Relaxed structures: In3P2Sb

In strained In3P2Sb, one Sb atom in 4 was replaced by S, Ge or Te. All runs used one cell of 24 atoms, in which the atoms and the lattice normal to the strained plane relaxed.

In3P2Sb (P3m1), under +2% of biaxial strain in the (0001) plane ({111} on the underlying cubic axes), relaxed in PBEsol (VASP):
{"group": "P3m1", "cell": {"a": 4.378, "c": 10.482}, "sites": [["In", "1a", 0, 0, 0.6863], ["In", "1b", "1/3", "2/3", 0.3125], ["In", "1c", "2/3", "1/3", 0.9986], ["P", "1a", 0, 0, 0.9285], ["P", "1c", "2/3", "1/3", 0.2427], ["Sb", "1b", "1/3", "2/3", 0.5814]]}

S substituting for Sb in In3P2Sb (P3m1), under +2% of biaxial strain in the (0001) plane ({111} on the underlying cubic axes), 1 in 4, relaxed in PBEsol (VASP):
{"group": "P3m1", "cell": {"a": 8.757, "c": 10.357}, "sites": [["In", "1a", 0, 0, 0.6781], ["In", "1b", "1/3", "2/3", 0.3056], ["In", "1c", "2/3", "1/3", 0.0118], ["In", "3d", 0.1649, 0.3297, 0.9988], ["In", "3d", 0.3252, 0.1626, 0.3201], ["In", "3d", 0.5007, 0.0014, 0.6909], ["P", "1b", "1/3", "2/3", 0.0611], ["P", "1c", "2/3", "1/3", 0.763], ["P", "3d", 0.1652, 0.3303, 0.751], ["P", "3d", 0.3286, 0.1643, 0.0749], ["S", "1a", 0, 0, 0.4142], ["Sb", "3d", 0.0049, 0.5025, 0.4196]]}

Ge substituting for Sb in In3P2Sb (P3m1), under +2% of biaxial strain in the (0001) plane ({111} on the underlying cubic axes), 1 in 4, spin-polarized, relaxed in PBEsol (VASP):
{"group": "P3m1", "cell": {"a": 8.757, "c": 10.448}, "sites": [["Ge", "1a", 0, 0, 0.4229], ["In", "1a", 0, 0, 0.6752], ["In", "1b", "1/3", "2/3", 0.3153], ["In", "1c", "2/3", "1/3", 0.0045], ["In", "3d", 0.001, 0.5005, 0.6884], ["In", "3d", 0.1664, 0.3328, 0], ["In", "3d", 0.3124, 0.1562, 0.3155], ["P", "1b", "1/3", "2/3", 0.072], ["P", "1c", "2/3", "1/3", 0.7592], ["P", "3d", 0.1658, 0.3316, 0.7557], ["P", "3d", 0.3321, 0.1661, 0.0729], ["Sb", "3d", 0.5026, 0.0053, 0.4178]]}

Te substituting for Sb in In3P2Sb (P3m1), under +2% of biaxial strain in the (0001) plane ({111} on the underlying cubic axes), 1 in 4, relaxed in PBEsol (VASP) (doubtful):
{"group": "P3m1", "cell": {"a": 8.757, "c": 10.539}, "sites": [["In", "1a", 0, 0, 0.6987], ["In", "1b", "1/3", "2/3", 0.3071], ["In", "1c", "2/3", "1/3", 0.0022], ["In", "3d", 0.1666, 0.3332, 0.0006], ["In", "3d", 0.3463, 0.1731, 0.3104], ["In", "3d", 0.5007, 0.0015, 0.6903], ["P", "1b", "1/3", "2/3", 0.0671], ["P", "1c", "2/3", "1/3", 0.7588], ["P", "3d", 0.1671, 0.3343, 0.7566], ["P", "3d", 0.332, 0.166, 0.0702], ["Sb", "3d", 0.0055, 0.5028, 0.4211], ["Te", "1a", 0, 0, 0.4185]]}
